Relaxed structures: AgI

Films of AgI with (110) faces were cut to different thicknesses. Each has the bulk's composition, and bare surfaces. The in-plane lattice was held at the bulk's, and all atoms relaxed.

The (110) surface of AgI (Fm-3m), 6.3 Å film, relaxed in PBEsol (VASP):
6
Lattice="4.2318 0 0 0 5.9847 0 0 0 17.2318" pbc="T T F"
I 2.116 0 6.481
Ag 2.116 2.992 6.712
Ag 0 0 8.616
I 0 2.992 8.616
Ag 2.116 2.992 10.52
I 2.116 0 10.751

The (110) surface of AgI (Fm-3m), 8.5 Å film, relaxed in PBEsol (VASP):
8
Lattice="4.2318 0 0 0 5.9847 0 0 0 19.3477" pbc="T T F"
I 2.116 0 6.371
Ag 2.116 2.992 6.897
Ag 0 0 8.306
I 0 2.992 8.739
I 2.116 0 10.609
Ag 2.116 2.992 11.041
Ag 0 0 12.451
I 0 2.992 12.977

The (110) surface of AgI (Fm-3m), 10.6 Å film, relaxed in PBEsol (VASP):
10
Lattice="4.2318 0 0 0 5.9847 0 0 0 21.4635" pbc="T T F"
I 2.116 0 6.456
Ag 2.116 2.992 6.772
Ag 0 0 8.489
I 0 2.992 8.646
I 2.116 0 10.732
Ag 2.116 2.992 10.732
I 0 2.992 12.817
Ag 0 0 12.975
Ag 2.116 2.992 14.691
I 2.116 0 15.008

The (110) surface of AgI (Fm-3m), 12.7 Å film, relaxed in PBEsol (VASP):
12
Lattice="4.2318 0 0 0 5.9847 0 0 0 23.5794" pbc="T T F"
I 2.116 0 6.398
Ag 2.116 2.992 6.849
Ag 0 0 8.371
I 0 2.992 8.706
I 2.116 0 10.653
Ag 2.116 2.992 10.909
Ag 0 0 12.67
I 0 2.992 12.927
I 2.116 0 14.874
Ag 2.116 2.992 15.209
Ag 0 0 16.731
I 0 2.992 17.181
